Relaxed structures: TaSiC2

In TaSiC2, every Ta atom was replaced by V, Zr or Nb. Each began in the structure of TaSiC2, and the atoms and the lattice relaxed within its symmetry.

VSiC2 (P3m1), relaxed in PBEsol (VASP):
{"group": "P3m1", "cell": {"a": 3.107, "c": 10.337}, "sites": [["C", "1a", 0, 0, 0.2407], ["C", "1b", "1/3", "2/3", 0.4999], ["C", "1b", "1/3", "2/3", 0.9995], ["C", "1c", "2/3", "1/3", 0.7581], ["Si", "1a", 0, 0, 0.0585], ["Si", "1b", "1/3", "2/3", 0.8131], ["V", "1b", "1/3", "2/3", 0.3137], ["V", "1c", "2/3", "1/3", 0.5645]]}

VSiC2 (P3m1), held on the lattice of TaSiC2, relaxed in PBEsol (VASP):
{"group": "P3m1", "cell": {"a": 3.214, "c": 10.885}, "sites": [["C", "1a", 0, 0, 0.2409], ["C", "1b", "1/3", "2/3", 0.0001], ["C", "1b", "1/3", "2/3", 0.4993], ["C", "1c", "2/3", "1/3", 0.7574], ["Si", "1a", 0, 0, 0.0591], ["Si", "1b", "1/3", "2/3", 0.8139], ["V", "1b", "1/3", "2/3", 0.3139], ["V", "1c", "2/3", "1/3", 0.5635]]}
